Relaxed structures: Cu3Al5

Films of Cu3Al5 with (100) faces were cut to different thicknesses. Each has the bulk's composition, and bare surfaces. Indices refer to the conventional cell of the ordered crystal (C2/m). On the cubic axes of the simpler crystal in which Al and Cu aren't told apart, (100) is of the type {311}. The in-plane lattice was held at the bulk's, and all atoms relaxed.

The (100) surface of Cu3Al5 (C2/m), 4.6 Å film, relaxed in r2SCAN (VASP):
8
Lattice="8.7642 0 0 0 2.7686 0 0 0 17.2522" pbc="T T F"
Al 4.157 1.384 6.616
Al 1.511 1.384 7.55
Cu 5.889 0 7.705
Cu 3.31 0 8.626
Al 7.692 1.384 8.626
Cu 0.732 0 9.548
Al 5.11 1.384 9.703
Al 2.464 1.384 10.636

The (100) surface of Cu3Al5 (C2/m), 4.6 Å film, relaxed in PBEsol (VASP):
8
Lattice="8.7718 0 0 0 2.7762 0 0 0 17.2522" pbc="T T F"
Al 4.18 1.388 6.608
Al 1.518 1.388 7.511
Cu 5.877 0 7.746
Cu 3.313 0 8.626
Al 7.699 1.388 8.626
Cu 0.749 0 9.507
Al 5.108 1.388 9.741
Al 2.446 1.388 10.645

The (100) surface of Cu3Al5 (C2/m), 9.2 Å film, relaxed in r2SCAN (VASP):
16
Lattice="8.7642 0 0 0 2.7686 0 0 0 21.8729" pbc="T T F"
Al 4.058 1.384 6.759
Cu 5.939 0 7.568
Al 1.609 1.384 7.676
Al 7.838 1.384 8.412
Cu 3.341 0 8.97
Al 5.291 1.384 9.665
Cu 0.811 0 9.798
Al 7.309 0 10.902
Al 2.622 1.384 10.971
Cu 0.356 1.384 12.075
Al 4.64 0 12.208
Cu 6.59 1.384 12.903
Al 2.093 0 13.461
Al 8.322 0 14.197
Cu 3.992 1.384 14.305
Al 5.873 0 15.114

The (100) surface of Cu3Al5 (C2/m), 9.2 Å film, relaxed in PBEsol (VASP):
16
Lattice="8.7718 0 0 0 2.7762 0 0 0 21.8729" pbc="T T F"
Al 4.054 1.388 6.738
Cu 5.926 0 7.572
Al 1.598 1.388 7.664
Al 7.834 1.388 8.4
Cu 3.333 0 8.952
Al 5.286 1.388 9.66
Cu 0.802 0 9.792
Al 7.32 0 10.919
Al 2.62 1.388 10.954
Cu 0.366 1.388 12.081
Al 4.654 0 12.213
Cu 6.607 1.388 12.921
Al 2.106 0 13.472
Al 8.342 0 14.209
Cu 4.013 1.388 14.301
Al 5.886 0 15.135

The (100) surface of Cu3Al5 (C2/m), 13.9 Å film, relaxed in r2SCAN (VASP):
24
Lattice="8.7642 0 0 0 2.7686 0 0 0 26.4937" pbc="T T F"
Al 3.967 1.384 6.663
Al 1.46 1.384 7.632
Cu 5.775 0 7.684
Al 7.716 1.384 8.48
Cu 3.274 0 8.791
Cu 0.726 0 9.792
Al 5.178 1.384 9.764
Al 2.64 1.384 10.828
Al 7.233 0 11.054
Cu 0.375 1.384 12.054
Al 4.711 0 12.274
Al 2.239 0 13.247
Cu 6.621 1.384 13.247
Al 8.531 0 14.22
Cu 4.102 1.384 14.44
Al 6.008 0 15.44
Al 1.837 1.384 15.665
Cu 3.751 0 16.701
Al 8.063 1.384 16.73
Cu 1.203 0 17.703
Al 5.525 1.384 18.013
Cu 7.466 0 18.81
Al 3.017 1.384 18.861
Al 0.51 1.384 19.831

The (100) surface of Cu3Al5 (C2/m), 13.9 Å film, relaxed in PBEsol (VASP):
24
Lattice="8.7718 0 0 0 2.7762 0 0 0 26.4937" pbc="T T F"
Al 3.991 1.388 6.651
Al 1.479 1.388 7.616
Cu 5.797 0 7.665
Al 7.741 1.388 8.443
Cu 3.289 0 8.78
Al 5.197 1.388 9.743
Cu 0.727 0 9.781
Al 2.642 1.388 10.81
Al 7.252 0 11.055
Cu 0.389 1.388 12.037
Al 4.72 0 12.287
Al 2.24 0 13.247
Cu 6.626 1.388 13.247
Al 8.533 0 14.207
Cu 4.092 1.388 14.456
Al 6.001 0 15.438
Al 1.839 1.388 15.683
Cu 3.754 0 16.713
Al 8.055 1.388 16.751
Cu 1.192 0 17.713
Al 5.511 1.388 18.051
Cu 7.456 0 18.829
Al 3.002 1.388 18.878
Al 0.49 1.388 19.843
